Cubic Er3Co3Bi4 from first principles

The starting structure is that of Sm3Au3Bi4 (I-43d), with Sm replaced by Er, and Au replaced by Co.

VASP relaxed the atoms and the lattice in PBE, with PBE PAW potentials (Co, Er_3, Bi), a 520 eV cutoff, Gaussian smearing of 0.1 eV and 4×4×4 k-points along the computed cell's own vectors. The spins are collinear and spin–orbit coupling is left out, so no moment has an orbital part. An atom's moment is the part within a sphere round it, so the atoms' moments needn't add up to the cell's. In a test, such moments on V to Ni lay typically 0.2 to 0.4 μB from measured ordered moments. In a test, a search of spin orders like the one below ended with antiparallel spins for three in four known antiferromagnets, and with parallel ones for seven in eight ferromagnets.

Computing times, on virtual CPUs of a shared Intel Xeon server
Method | k-points | Work | Runs | Total CPU time
PBE (VASP) | 4×4×4 | 1 cell of 20 atoms, relaxed | 4 | 5.2 h
A total includes any relaxation, mostly from another method's geometry, and further runs for band edges, spin states, other properties or references, whose cells and meshes can differ.

The 4f electrons of Er are frozen in the core, as in Er³⁺, so no computed moment includes theirs. By Hund's rules the free ion has 9 μB, from spin and orbit together, and a crystal's field can lower that. The PBE formation energy is against the pure elements, each relaxed by the same method, and has no fitted corrections. In a test on known compounds, such values lay typically 0.05 eV per atom from measured enthalpies, and over 0.18 in one case of ten. It doesn't show whether the crystal is stable against other compounds.

Property | Method and value
Net spin moment of the 20-atom cell, without the 4f electrons of Er | PBE gives 4.90 μB
Formation energy | PBE gives −0.324 eV/atom
Volume | PBE gives 22.63 Å³ per atom

In PBE the state given has parallel spins, and no gap or one of under 0.1 eV. Its spins started with sizes of 2.5 μB on Co. The crystal was first relaxed from a start with parallel spins, and two other patterns of signs were then tried at that geometry. The first state is the one given. The nearest other had antiparallel spins that cancel, and lay 18 meV per atom of Co above it. An order that wasn't tried may lie lower. The relaxation kept the symmetry of the atoms and their starting spins. Any distortions of under 0.02 Å were then averaged out.

The crystal is cubic, I-43d (No. 220), with a = 9.674 Å. These and the sites are of the conventional cell, and the computed one has 20 atoms.

Element | Site | Position | Spin moment in PBE, without the 4f electrons of Er (μB)
Co | 12a | 0, 1/4, 0.3750 | 0.70
Er | 12b | 0, 1/4, 0.8750 | 0.02
Bi | 16c | 0.1780, 0.1780, 0.1780 | 0.03